Relaxed structures: Ta4CN

In Ta4CN, one Ta atom in 16 (next to 3 C) was replaced by Zr, Nb or Mo. All runs used one cell of 24 atoms, in which the atoms and the lattice relaxed.

Zr substituting for Ta (next to 3 C) in Ta4CN (P-3m1), 1 in 16, relaxed in PBEsol (VASP):
{"group": "P3m1", "cell": {"a": 6.206, "c": 9.766}, "sites": [["C", "1c", "2/3", "1/3", 0.9994], ["C", "3d", 0.1692, 0.3385, 0.9969], ["N", "1c", "2/3", "1/3", 0.5017], ["N", "3d", 0.1677, 0.3354, 0.5012], ["Ta", "1a", 0, 0, 0.6249], ["Ta", "1b", "1/3", "2/3", 0.3733], ["Ta", "1b", "1/3", "2/3", 0.8687], ["Ta", "3d", 0.0003, 0.5002, 0.1267], ["Ta", "3d", 0.0004, 0.5002, 0.6253], ["Ta", "3d", 0.3335, 0.1667, 0.8713], ["Ta", "3d", 0.3347, 0.1674, 0.3785], ["Zr", "1a", 0, 0, 0.132]]}

Nb substituting for Ta (next to 3 C) in Ta4CN (P-3m1), 1 in 16, relaxed in PBEsol (VASP):
{"group": "P3m1", "cell": {"a": 6.191, "c": 9.711}, "sites": [["C", "1c", "2/3", "1/3", 0.0001], ["C", "3d", 0.1672, 0.3344, 0.9997], ["N", "1c", "2/3", "1/3", 0.5001], ["N", "3d", 0.1669, 0.3338, 0.5002], ["Nb", "1a", 0, 0, 0.1275], ["Ta", "1a", 0, 0, 0.6252], ["Ta", "1b", "1/3", "2/3", 0.3744], ["Ta", "1b", "1/3", "2/3", 0.8714], ["Ta", "3d", 0.0002, 0.5001, 0.1281], ["Ta", "3d", 0.3331, 0.1665, 0.8721], ["Ta", "3d", 0.3333, 0.1666, 0.3751], ["Ta", "3d", 0.5, 0, 0.6253]]}

Mo substituting for Ta (next to 3 C) in Ta4CN (P-3m1), 1 in 16, relaxed in PBEsol (VASP):
{"group": "P3m1", "cell": {"a": 6.185, "c": 9.663}, "sites": [["C", "1c", "2/3", "1/3", 0.0006], ["C", "3d", 0.1669, 0.3338, 0.0014], ["Mo", "1a", 0, 0, 0.1238], ["N", "1c", "2/3", "1/3", 0.499], ["N", "3d", 0.1662, 0.3323, 0.4995], ["Ta", "1a", 0, 0, 0.6252], ["Ta", "1b", "1/3", "2/3", 0.3754], ["Ta", "1b", "1/3", "2/3", 0.8729], ["Ta", "3d", 0.0003, 0.5002, 0.1289], ["Ta", "3d", 0.3322, 0.1661, 0.8732], ["Ta", "3d", 0.3323, 0.1662, 0.373], ["Ta", "3d", 0.5002, 0.0004, 0.625]]}
